Crystal record: Cd4HgSe5 (P63mc)

This crystal was derived from Cd4HgSe5 (P3m1) by rearranging the Cd and Hg atoms into a pattern of space group P63mc.

How was it computed?
The geometry is from r2SCAN (VASP, 450 eV cutoff) under symmetry constraints. Single-point runs followed with the hybrid PBE0@PBE (GPAW). Values from PBEsol (VASP) follow a separate relaxation.

Computing times, on virtual CPUs of a shared Intel Xeon server
Method | k-points | One run
r2SCAN (VASP) | 6×6×1 | not given
r2SCAN (GPAW) | 6×6×1 | 45 min on 8 CPUs
PBEsol (VASP) | 6×6×1 | not given
GLLB-SC (GPAW) | 6×6×1 | 2.5 min on 4 CPUs
PBE0@PBE (GPAW) | 3×3×1 | 4.9 min on 6 CPUs
One run is the wall time to compute the 20-atom cell from scratch, at fixed geometry with those k-points, plus any analysis of its bands, orbitals and charges, which differs between methods.

Spin-orbit coupling is left out of the properties listed below, though the crystal holds Hg.

Where are the atoms?
The crystal is hexagonal (P63mc). Its primitive cell in fractional coordinates:
a, b, c = 4.352, 4.352, 35.479 Å; α, β, γ = 90°, 90°, 120°
Se 0 0 0.0263
Se 0 0 0.2257
Se 0 0 0.4266
Se 0 0 0.626
Se 0 0 0.8253
Se 0.3333 0.6667 0.126
Se 0.3333 0.6667 0.3253
Se 0.3333 0.6667 0.5263
Se 0.3333 0.6667 0.7257
Se 0.3333 0.6667 0.9266
Cd 0 0 0.1014
Cd 0 0 0.3009
Cd 0 0 0.5018
Cd 0 0 0.7011
Cd 0.3333 0.6667 0.2011
Cd 0.3333 0.6667 0.6014
Cd 0.3333 0.6667 0.8009
Cd 0.3333 0.6667 0.0018
Hg 0 0 0.9008
Hg 0.3333 0.6667 0.4008

What is known of its stability?
At 0 K, the machine-learned potential MACE-MPA-0+D3(BJ) finds no imaginary vibration in a supercell of 80 atoms.

What does the calculation predict?
Band gap (eV): r2SCAN gives 0.53, PBE0@PBE gives 1.58, PBEsol gives 0.08
Formation energy (eV/atom): r2SCAN gives −0.647, PBEsol gives −0.483
Volume per atom (Å³): r2SCAN gives 29.09, PBEsol gives 28.42
Harmonic-mean electron mass (m_e): r2SCAN gives 0.061

In r2SCAN the gap is direct; the valence edge is mainly Se p; the conduction edge is mainly Se s, Cd s and Hg s.